Relaxed structures: ZrMo3Se3Te5

Sheets with different numbers of (001) layers were taken from layered ZrMo3Se3Te5, stacked as in the bulk. Indices refer to the conventional cell of the ordered crystal (Pm). Each sheet stands free in vacuum, and its atoms and in-plane lattice relaxed.

A sheet of ZrMo3Se3Te5 (Pm), 1 layer, unstable to distortion according to a learned potential, relaxed in PBE+D3(BJ) (VASP):
12
Lattice="3.4394 0 0 0 6.149 0 0 0 23.6024" pbc="T T F"
Te 0 3.049 6.552
Te 1.72 6.021 6.674
Zr 1.72 1.998 8.587
Mo 0 4.99 8.574
Se 1.72 4.058 10.207
Te 0 0.808 10.533
Te 1.72 2.228 13.358
Te 0 5.21 13.864
Mo 0 2.851 15.329
Mo 1.72 0.574 15.499
Se 1.72 4.307 16.687
Se 0 1.177 17.248

A sheet of ZrMo3Se3Te5 (Pm), 2 layers, relaxed in PBE+D3(BJ) (VASP):
24
Lattice="3.3434 0 0 0 6.3331 0 0 0 36.5654" pbc="T T F"
Te 0 3.244 6.345
Te 1.672 6.276 6.815
Zr 1.672 2.355 8.518
Mo 0 4.851 8.582
Te 0 0.797 10.315
Se 1.672 4.214 10.37
Te 1.672 2.041 13.194
Te 0 5.123 13.687
Mo 0 2.733 15.176
Mo 1.672 0.367 15.317
Se 1.672 4.252 16.478
Se 0 1.035 17.062
Te 0 4.836 19.506
Te 1.672 1.586 20.02
Mo 0 0.154 21.72
Zr 1.672 4 21.676
Te 0 2.437 23.468
Se 1.672 5.862 23.522
Te 1.672 3.688 26.36
Te 0 0.422 26.867
Mo 0 4.366 28.347
Mo 1.672 2.012 28.49
Se 1.672 5.879 29.692
Se 0 2.651 30.252
